Hexagonal Zr2TaHfN4 from first principles

This crystal was built from Zr2TaNbN4 (P-6m2; itself made from NbN by substitution) by replacing Nb by Hf.

We optimised the atoms and lattice with plane-wave PBEsol, keeping the symmetry. For comparison we relaxed it with the machine-learned potential MACE-MPA-0.

Computing times, on virtual CPUs of a shared Intel Xeon (Granite Rapids) server
Method | k-points | One run
PBEsol | 13×13×3 | 50 s on 1 CPU
r2SCAN | 13×13×3 | 34 s on 1 CPU
MACE-MPA-0 | n/a | under 1 s on 1 CPU
One run is the wall time to compute the 8-atom cell from scratch, at fixed geometry with those k-points, plus any analysis of its bands, orbitals and charges, which differs between methods.

The resistivity is only the part that phonons cause in a perfect, ordered crystal, by the Boltzmann equation with harmonic phonons and no thermal expansion. In tests, half of 39 compounds measured 1.2 to 2 times PBEsol's, in part from their defects. A third measured more, carbides often several times as much, and a few somewhat less. Spin-orbit coupling is left out, and can matter with Hf or Ta: in tests with Ta, W, Re, Ir and Pt, leaving it out put the resistivity 4 to 36% low. The mean over directions is the inverse of the mean conductivity, and is near a polycrystal's value.

Property | PBEsol | MACE-MPA-0
Formation energy (eV/atom) | −1.712 | −1.577
Volume per atom (Å³) | 11.30 | 11.63
Resistivity from phonons at 300 K (mean over directions), in μΩ cm | 26.4 | n/a
Bulk modulus (GPa) | 290 | 277

It has no band gap in PBEsol.

At 0 K, PBEsol finds no imaginary vibration in a supercell of 144 atoms.

The crystal is hexagonal (P-6m2). Its primitive cell in JSON:
{"lattice_angstrom": [[3.0917, 0.0, 0.0], [-1.5458, 2.6775, 0.0], [0.0, 0.0, 10.9236]], "species": ["N", "N", "N", "N", "Zr", "Zr", "Hf", "Ta"], "fractional": [[0.0, 0.0, 0.8814], [0.0, 0.0, 0.6236], [0.0, 0.0, 0.3764], [0.0, 0.0, 0.1186], [0.3333, 0.6667, 0.7488], [0.3333, 0.6667, 0.2512], [0.6667, 0.3333, 0.5], [0.6667, 0.3333, 0.0]]}